Relaxed structures: SrPdAgGe2

In SrPdAgGe2, one Ge atom in 10 was replaced by Ga or Sb. All runs used one cell of 25 atoms, in which the atoms and the lattice relaxed.

SrPdAgGe2 (I-4m2), relaxed in PBEsol:
{"group": "I-4m2", "cell": {"a": 4.418, "c": 10.265}, "sites": [["Ag", "2c", 0, 0.5, 0.25], ["Ge", "4e", 0, 0, 0.3775], ["Pd", "2d", 0, 0.5, 0.75], ["Sr", "2a", 0, 0, 0]]}

SrPdAgGe2 (I-4m2), relaxed in r2SCAN+D3(BJ):
{"group": "I-4m2", "cell": {"a": 4.427, "c": 10.288}, "sites": [["Ag", "2c", 0, 0.5, 0.25], ["Ge", "4e", 0, 0, 0.379], ["Pd", "2d", 0, 0.5, 0.75], ["Sr", "2a", 0, 0, 0]]}

SrPdAgGe2 (I-4m2), relaxed in HSE06:
{"group": "I-4m2", "cell": {"a": 4.49, "c": 10.258}, "sites": [["Ag", "2c", 0, 0.5, 0.25], ["Ge", "4e", 0, 0, 0.378], ["Pd", "2d", 0, 0.5, 0.75], ["Sr", "2a", 0, 0, 0]]}

SrPdAgGe2 (I-4m2), relaxed in HSE12s:
{"group": "I-4m2", "cell": {"a": 4.497, "c": 10.227}, "sites": [["Ag", "2c", 0, 0.5, 0.25], ["Ge", "4e", 0, 0, 0.3782], ["Pd", "2d", 0, 0.5, 0.75], ["Sr", "2a", 0, 0, 0]]}

Ga substituting for Ge in SrPdAgGe2 (I-4m2), 1 in 10, relaxed in r2SCAN:
25
Lattice="-2.2325 6.6967 -5.1665 -6.6957 -2.2317 -5.1665 -6.6957 -2.2317 5.1665" pbc="T T T"
Ag -8.924 2.251 -7.756
Pd -6.696 4.465 -7.738
Sr -15.611 2.232 -5.165
Sr -11.173 2.235 -5.165
Sr -6.688 2.244 -5.168
Ge -8.928 0.001 -3.95
Ge -13.382 -0.002 -3.884
Ge -4.474 0.004 -3.884
Ge -8.933 4.444 -3.89
Ge -4.46 4.485 -3.89
Pd -8.935 -2.199 -2.585
Ag -11.133 0.001 -2.583
Ag -6.722 0 -2.583
Pd -8.92 2.2 -2.585
Pd -4.494 2.241 -2.599
Ag -6.696 4.465 -2.572
Ga -2.232 2.232 -1.341
Ge -11.152 -2.226 -1.244
Ge -6.709 -2.231 -1.25
Ge -11.147 2.233 -1.25
Ge -6.704 2.227 -1.244
Sr -8.928 0.001 0.018
Sr -4.472 -0.011 -0.001
Ag -8.932 -2.25 2.577
Pd -6.666 -0.008 2.567

Ga substituting for Ge in SrPdAgGe2 (I-4m2), 1 in 10, relaxed in PBEsol:
25
Lattice="-2.2111 6.6335 -5.1324 -6.6325 -2.2109 -5.1324 -6.6325 -2.2109 5.1324" pbc="T T T"
Ag -8.838 2.231 -7.706
Pd -6.633 4.423 -7.689
Sr -15.466 2.211 -5.132
Sr -11.065 2.212 -5.132
Sr -6.627 2.22 -5.134
Ge -13.254 -0.003 -3.85
Ge -8.843 0 -3.915
Ge -4.433 0.004 -3.85
Ge -8.848 4.402 -3.855
Ge -4.417 4.443 -3.855
Pd -8.847 -2.179 -2.567
Ag -11.028 0 -2.564
Ag -6.659 0.001 -2.564
Pd -8.84 2.18 -2.567
Pd -4.458 2.221 -2.584
Ag -6.633 4.423 -2.557
Ge -6.641 -2.209 -1.251
Ge -11.046 2.21 -1.251
Ga -2.211 2.211 -1.331
Ge -11.045 -2.207 -1.246
Ge -6.642 2.208 -1.246
Sr -8.843 0 0.019
Sr -4.427 -0.008 -0.002
Pd -6.596 -0.01 2.548
Ag -8.849 -2.23 2.559

Ga substituting for Ge in SrPdAgGe2 (I-4m2), 1 in 10, relaxed in r2SCAN+D3(BJ):
25
Lattice="-2.2159 6.6479 -5.1414 -6.6463 -2.2155 -5.1414 -6.6463 -2.2155 5.1414" pbc="T T T"
Ag -8.858 2.232 -7.718
Pd -6.647 4.432 -7.7
Sr -15.496 2.215 -5.14
Sr -11.09 2.218 -5.14
Sr -6.639 2.227 -5.142
Ge -13.283 -0.002 -3.873
Ge -8.862 0.001 -3.938
Ge -4.441 0.003 -3.873
Ge -8.867 4.413 -3.878
Ge -4.427 4.452 -3.878
Pd -8.868 -2.184 -2.573
Ag -11.052 0.002 -2.57
Ag -6.672 -0.001 -2.57
Pd -8.855 2.185 -2.573
Pd -4.458 2.224 -2.586
Ag -6.647 4.432 -2.56
Ga -2.216 2.216 -1.323
Ge -11.07 -2.21 -1.232
Ge -6.658 -2.216 -1.237
Ge -11.066 2.217 -1.237
Ge -6.654 2.211 -1.232
Sr -8.862 0.001 0.017
Sr -4.438 -0.01 -0.001
Ag -8.866 -2.231 2.565
Pd -6.619 -0.007 2.556

Ga substituting for Ge in SrPdAgGe2 (I-4m2), 1 in 10, relaxed in HSE06:
25
Lattice="-2.2537 6.757 -5.115 -6.7545 -2.2501 -5.115 -6.7545 -2.2501 5.115" pbc="T T T"
Ag -9.003 2.305 -7.685
Pd -6.757 4.506 -7.654
Sr -15.746 2.258 -5.116
Sr -11.276 2.254 -5.116
Sr -6.748 2.268 -5.12
Ge -9.007 0.003 -3.925
Ge -13.497 -0.001 -3.829
Ge -4.517 0.006 -3.829
Ge -9.013 4.482 -3.836
Ge -4.5 4.531 -3.836
Pd -9.005 -2.211 -2.562
Ag -11.222 -0.005 -2.56
Ag -6.792 0.011 -2.56
Pd -9.009 2.217 -2.562
Pd -4.563 2.262 -2.579
Ag -6.757 4.506 -2.541
Ga -2.252 2.253 -1.374
Ge -11.227 -2.243 -1.227
Ge -6.774 -2.233 -1.234
Ge -11.24 2.238 -1.234
Ge -6.787 2.248 -1.227
Sr -9.007 0.003 0.031
Sr -4.511 -0.013 -0.005
Ag -9.011 -2.299 2.546
Pd -6.696 -0.006 2.536

Ga substituting for Ge in SrPdAgGe2 (I-4m2), 1 in 10, relaxed in HSE12s:
25
Lattice="-2.2626 6.7831 -5.0824 -6.779 -2.2581 -5.0824 -6.779 -2.2581 5.0824" pbc="T T T"
Ag -9.034 2.326 -7.635
Pd -6.782 4.524 -7.601
Sr -15.803 2.27 -5.084
Sr -11.318 2.262 -5.084
Sr -6.771 2.278 -5.089
Ge -9.04 0.003 -3.916
Ge -13.544 0.001 -3.801
Ge -4.536 0.006 -3.801
Ge -9.045 4.498 -3.807
Ge -4.518 4.551 -3.807
Pd -4.59 2.271 -2.563
Pd -9.033 -2.218 -2.546
Ag -11.257 -0.007 -2.547
Ag -6.823 0.014 -2.547
Pd -9.047 2.225 -2.546
Ag -6.782 4.524 -2.521
Ga -2.261 2.262 -1.385
Ge -11.257 -2.249 -1.214
Ge -6.802 -2.233 -1.22
Ge -11.278 2.24 -1.22
Ge -6.822 2.256 -1.214
Sr -9.04 0.003 0.036
Sr -4.53 -0.013 -0.006
Ag -9.045 -2.319 2.53
Pd -6.711 -0.006 2.519

Sb substituting for Ge in SrPdAgGe2 (I-4m2), 1 in 10, relaxed in r2SCAN:
25
Lattice="-2.2495 6.7248 -5.2101 -6.7391 -2.2385 -5.2101 -6.7391 -2.2385 5.2101" pbc="T T T"
Ag -8.974 2.421 -7.891
Pd -6.742 4.485 -7.816
Sr -11.23 2.231 -5.228
Sr -6.754 2.239 -5.209
Ge -13.474 0.011 -3.962
Ge -4.5 -0.004 -3.962
Ge -8.984 4.483 -3.933
Ge -4.5 4.488 -3.933
Ge -8.987 0.004 -3.803
Pd -4.693 2.243 -2.673
Pd -8.933 -2.259 -2.57
Ag -11.274 -0.004 -2.583
Ag -6.699 0.011 -2.583
Pd -9.041 2.266 -2.57
Ag -6.742 4.485 -2.605
Ge -11.163 -2.245 -1.262
Sb -2.248 2.242 -1.308
Ge -6.811 2.252 -1.262
Ge -6.712 -2.191 -1.225
Ge -11.262 2.199 -1.225
Sr -8.987 0.004 0.032
Sr -4.481 0.007 0.001
Ag -9 -2.414 2.53
Pd -6.542 0.003 2.537
Sr -6.744 -2.224 5.192

Sb substituting for Ge in SrPdAgGe2 (I-4m2), 1 in 10, relaxed in PBEsol:
25
Lattice="-2.2288 6.6644 -5.1666 -6.6771 -2.2183 -5.1666 -6.6771 -2.2183 5.1666" pbc="T T T"
Ag -8.89 2.398 -7.822
Pd -6.68 4.445 -7.752
Sr -11.127 2.211 -5.186
Sr -6.692 2.219 -5.167
Ge -13.347 0.011 -3.915
Ge -4.461 -0.003 -3.915
Ge -8.903 4.443 -3.887
Ge -4.457 4.447 -3.887
Ge -8.904 0.004 -3.773
Pd -8.847 -2.236 -2.551
Ag -11.164 -0.007 -2.563
Ag -6.644 0.015 -2.563
Pd -8.961 2.244 -2.551
Pd -4.641 2.221 -2.646
Ag -6.68 4.445 -2.585
Ge -11.054 -2.225 -1.259
Ge -6.754 2.233 -1.259
Sb -2.227 2.222 -1.317
Ge -6.649 -2.168 -1.224
Ge -11.16 2.175 -1.224
Sr -8.904 0.004 0.033
Sr -4.439 0.006 0
Ag -8.919 -2.39 2.512
Pd -6.49 0.005 2.521
Sr -6.681 -2.204 5.147

Sb substituting for Ge in SrPdAgGe2 (I-4m2), 1 in 10, relaxed in r2SCAN+D3(BJ):
25
Lattice="-2.2313 6.6731 -5.1862 -6.687 -2.222 -5.1862 -6.687 -2.222 5.1862" pbc="T T T"
Ag -8.904 2.397 -7.854
Pd -6.689 4.45 -7.781
Sr -11.143 2.214 -5.203
Sr -6.7 2.222 -5.186
Ge -13.366 0.01 -3.947
Ge -4.468 -0.004 -3.947
Ge -8.914 4.446 -3.922
Ge -4.465 4.455 -3.922
Ge -8.917 0.003 -3.796
Pd -4.647 2.226 -2.659
Pd -8.869 -2.239 -2.559
Ag -11.181 -0.007 -2.57
Ag -6.653 0.012 -2.57
Pd -8.965 2.245 -2.559
Ag -6.689 4.45 -2.595
Sb -2.23 2.225 -1.299
Ge -11.08 -2.23 -1.247
Ge -6.661 -2.177 -1.216
Ge -11.173 2.182 -1.216
Ge -6.754 2.235 -1.247
Sr -8.917 0.003 0.032
Sr -4.447 0.006 0
Ag -8.93 -2.392 2.518
Pd -6.5 0.001 2.527
Sr -6.691 -2.208 5.169

Sb substituting for Ge in SrPdAgGe2 (I-4m2), 1 in 10, relaxed in HSE06:
25
Lattice="-2.2615 6.7621 -5.1774 -6.7746 -2.2507 -5.1774 -6.7746 -2.2507 5.1774" pbc="T T T"
Ag -9.025 2.403 -7.834
Pd -6.778 4.51 -7.775
Sr -11.285 2.244 -5.192
Sr -6.789 2.248 -5.172
Ge -13.55 0.015 -3.942
Ge -4.519 -0.007 -3.942
Ge -4.525 4.508 -3.912
Ge -9.034 0.004 -3.75
Pd -4.69 2.252 -2.65
Pd -8.985 -2.286 -2.554
Ag -11.346 0.003 -2.568
Ag -6.722 0.005 -2.568
Pd -9.083 2.294 -2.554
Ag -6.778 4.51 -2.594
Ge -11.235 -2.256 -1.268
Ge -6.833 2.264 -1.268
Sb -2.26 2.255 -1.271
Ge -6.743 -2.217 -1.23
Ge -11.325 2.225 -1.23
Sr -9.034 0.004 0.018
Sr -4.505 0.011 0.005
Sr -0.008 0.014 -0.015
Ge -6.768 -2.249 1.265
Ag -9.043 -2.395 2.521
Pd -6.604 0.007 2.527

Sb substituting for Ge in SrPdAgGe2 (I-4m2), 1 in 10, relaxed in HSE12s:
25
Lattice="-2.2629 6.7716 -5.1656 -6.7832 -2.2554 -5.1656 -6.7832 -2.2554 5.1656" pbc="T T T"
Ag -9.037 2.393 -7.815
Pd -6.785 4.516 -7.759
Sr -11.299 2.246 -5.178
Sr -6.795 2.25 -5.157
Ge -13.568 0.013 -3.941
Ge -4.522 -0.009 -3.941
Ge -4.53 4.51 -3.911
Ge -9.045 0.002 -3.729
Ag -11.366 0.002 -2.561
Ag -6.724 0.003 -2.561
Pd -4.682 2.253 -2.644
Ag -6.785 4.516 -2.59
Pd -9.002 -2.297 -2.548
Pd -9.088 2.302 -2.548
Ge -11.258 -2.263 -1.266
Ge -6.832 2.267 -1.266
Sb -2.262 2.258 -1.251
Ge -6.752 -2.226 -1.228
Ge -11.338 2.23 -1.228
Sr -9.045 0.002 0.011
Sr -4.511 0.009 0.008
Sr -0.007 0.013 -0.012
Ge -6.777 -2.251 1.255
Ag -9.053 -2.389 2.517
Pd -6.625 0.007 2.522
